Crystal record: Hf2Zr3Si2N3 (Immm)

This crystal was built from Hf2Zr3C2N3 (Immm; itself made from ZrN by substitution) by replacing C by Si.

The geometry is from PBEsol (VASP, 520 eV cutoff) under symmetry constraints. Values from the machine-learned potential PET-MAD-S 1.6 follow a separate relaxation.

Computing times, on virtual CPUs of a shared server
Method | k-points | One run
PBEsol (VASP) | 9×9×9 | 3.2 min on 4 CPUs
PET-MAD-S 1.6 | n/a | under 1 s on 1 CPU
One run is the wall time to compute the 10-atom cell from scratch, at fixed geometry with those k-points, plus any analysis of its bands, orbitals and charges, which differs between methods.

A machine-learned potential finds that this structure, once disturbed, distorts and gains at least 211 meV per atom. The density of states is a broadened average over interpolated bands, and can be 20% or more from the value at the Fermi level itself.

The crystal is orthorhombic (Immm). Its primitive cell in extended XYZ format, in Å:
10
Lattice="-3.3621 0 0 0 5.0055 0 1.681 -2.5028 -8.6517" pbc="T T T"
Si 0 0 -1.889
Si -1.681 2.503 -6.763
N 0 0 -5.212
N -1.681 2.503 -3.44
N -1.681 2.503 0
Zr 0 2.503 -1.621
Zr -1.681 0 -7.03
Zr -1.681 0 0
Hf -1.681 0 -3.82
Hf 0 2.503 -4.831

Property | PBEsol | PET-MAD-S 1.6
Formation energy (eV/atom) | −1.105 | −1.148
Volume per atom (Å³) | 14.56 | 14.93
Density of states within 0.4 eV of E_F (states/eV per atom) | 0.36 | n/a

It has no band gap in PBEsol, and the states at the Fermi level are mainly Zr d and Hf d.

At 0 K, PET-MAD-S 1.6 finds it unstable against strain.